Relaxed structures: Sn2SSe

Biaxial strain was applied to Sn2SSe in the (001) plane. Positive strain is tensile. Indices refer to the conventional cell of the ordered crystal (Amm2). The atoms and the rest of the lattice relaxed, so that the only stress is the imposed one.

Sn2SSe (Amm2), -2% biaxial strain in the (001) plane, relaxed in rev-vdW-DF2 (VASP):
{"group": "Amm2", "cell": {"a": 4.11, "b": 4.102, "c": 11.701}, "sites": [["S", "2a", 0, 0, 0.35], ["Se", "2b", 0.5, 0, 0.6445], ["Sn", "2a", 0, 0, 0.1259], ["Sn", "2b", 0.5, 0, 0.8797]]}

Sn2SSe (Amm2), -3% biaxial strain in the (001) plane, relaxed in rev-vdW-DF2 (VASP):
{"group": "Amm2", "cell": {"a": 4.068, "b": 4.061, "c": 11.775}, "sites": [["S", "2a", 0, 0, 0.3483], ["Se", "2b", 0.5, 0, 0.6465], ["Sn", "2a", 0, 0, 0.1243], ["Sn", "2b", 0.5, 0, 0.881]]}

Sn2SSe (Amm2), -3% biaxial strain in the (001) plane, other dimensions held, relaxed in rev-vdW-DF2 (VASP):
{"group": "Amm2", "cell": {"a": 4.068, "b": 4.061, "c": 11.612}, "sites": [["S", "2a", 0, 0, 0.3502], ["Se", "2b", 0.5, 0, 0.6442], ["Sn", "2a", 0, 0, 0.124], ["Sn", "2b", 0.5, 0, 0.8816]]}
